Computed properties of ZrTi2Fe2Cu (I4mm)

ZrTi2Fe2Cu was built from Zr3Fe2Cu (P4/mmm) by replacing 66.7% of the Zr by Ti in an ordered pattern.

Method
VASP relaxed the cell in r2SCAN, with PBE PAW potentials (Ti_sv, Fe, Cu, Zr_sv), a 500 eV cutoff, Gaussian smearing of 0.1 eV. A copy was also relaxed with PBEsol (VASP) and the machine-learned potential PET-OMat-S.

Computing times, on virtual CPUs of a shared Intel Xeon server
Method | k-points | One run
r2SCAN (VASP) | 7×7×7 | not given
PBEsol (VASP) | 7×7×7 | not given
MS2 (GPAW) | 7×7×7 | 35 min on 8 CPUs
PET-OMat-S | n/a | under 1 s on 1 CPU
One run is the wall time to compute the 12-atom cell from scratch, at fixed geometry with those k-points, plus any analysis of its bands, orbitals and charges, which differs between methods.

The properties listed below are for a state with no moment on Fe. Optical values are for the mean permittivity over polarisations, from direct transitions, broadened by 0.1 eV or more, and lack excitons, local fields and phonons. They have a k-mesh of their own (10×10×10), which can leave them a few per cent off. Free electrons have Gaussian fillings of 0.2 eV here, and an assumed damping of 0.1 eV. In tests on known metals, the reflectance of orange or red light was typically 5 points off, but up to 30 in coloured ones such as copper and gold. In tests on known crystals, the index and extinction at 193 nm were typically 0.1 off, and at times 0.6.

Structure
data_ZrTi2Fe2Cu
_symmetry_space_group_name_H-M 'I4mm'
_symmetry_Int_Tables_number 107
_cell_length_a 4.261
_cell_length_b 4.261
_cell_length_c 18.854
_cell_angle_alpha 90
_cell_angle_beta 90
_cell_angle_gamma 90
loop_
_atom_site_label
_atom_site_fract_x
_atom_site_fract_y
_atom_site_fract_z
Fe1 0 0.5 0.0788
Fe2 0 0.5 0.4133
Cu1 0 0.5 0.2588
Ti1 0 0 0.9984
Zr1 0 0 0.4981
Zr2 0 0 0.1638
Ti2 0 0 0.6603
Ti3 0 0 0.339
Ti4 0 0 0.8385

Properties
Property | r2SCAN | PBEsol | PET-OMat-S
Formation energy (eV/atom) | −0.087 | −0.253 | −0.227
Volume per atom (Å³) | 14.26 | 13.91 | 14.48
Reflectance at 589 nm (%) | 53.7 | 56.0 | n/a
Refractive index at 589 nm | 3.84 | 3.64 | n/a
Extinction coefficient at 193 nm | 2.45 | 2.41 | n/a
Bulk modulus (GPa) | n/a | n/a | 142

It has no band gap in r2SCAN, and the states at the Fermi level are mainly Ti d and Fe d.

Stability
At 0 K, PET-OMat-S finds no imaginary vibration in a supercell of 48 atoms. Its r2SCAN energy of mixing from Zr3Fe2Cu and Ti3Fe2Cu in the P4/mmm structure is +35 meV/atom.